Relaxed structures: SnS

Films of SnS with (010) faces were cut to different thicknesses. Each has the bulk's composition, and bare surfaces. The in-plane lattice was held at the bulk's, and all atoms relaxed.

SnS (Pnma), relaxed in PBE (VASP):
{"group": "Pnma", "cell": {"a": 11.51, "b": 4.027, "c": 4.438}, "sites": [["S", "4c", 0.1508, 0.75, 0.5199], ["Sn", "4c", 0.1226, 0.25, 0.1251]]}

The (010) surface of SnS (Pnma), 4.0 Å film, relaxed in PBE (VASP):
8
Lattice="4.4428 0 0 0 11.5077 0 0 0 15.0132" pbc="T T F"
S 2.22 1.722 6.595
S 0.002 7.476 6.595
Sn 2.219 4.267 6.882
Sn 0.002 10.021 6.882
Sn 4.441 1.487 8.131
Sn 2.223 7.241 8.131
S 4.441 4.031 8.418
S 2.223 9.785 8.418

The (010) surface of SnS (Pnma), 6.0 Å film, relaxed in PBE (VASP):
12
Lattice="4.4428 0 0 0 11.5077 0 0 0 17.0264" pbc="T T F"
S 2.238 1.773 6.613
S 4.426 7.527 6.613
Sn 2.271 4.194 6.667
Sn 4.393 9.948 6.667
Sn 0.336 1.486 8.513
S 0.075 4.161 8.513
Sn 1.886 7.24 8.513
S 2.146 9.915 8.513
S 2.238 1.773 10.413
Sn 2.271 4.194 10.359
S 4.426 7.527 10.413
Sn 4.393 9.948 10.359

The (010) surface of SnS (Pnma), 8.1 Å film, relaxed in PBE (VASP):
16
Lattice="4.4428 0 0 0 11.5077 0 0 0 19.0396" pbc="T T F"
S 2.226 1.662 6.55
S 4.438 7.416 6.55
Sn 2.228 4.173 6.77
Sn 4.436 9.927 6.77
Sn 0.009 1.419 8.171
Sn 2.212 7.173 8.171
S 0.003 4.016 8.385
S 2.218 9.77 8.385
S 2.225 1.738 10.655
S 4.44 7.492 10.655
Sn 2.231 4.335 10.869
Sn 4.433 10.089 10.869
Sn 0.006 1.581 12.269
Sn 2.215 7.334 12.269
S 0.005 4.092 12.49
S 2.217 9.846 12.49
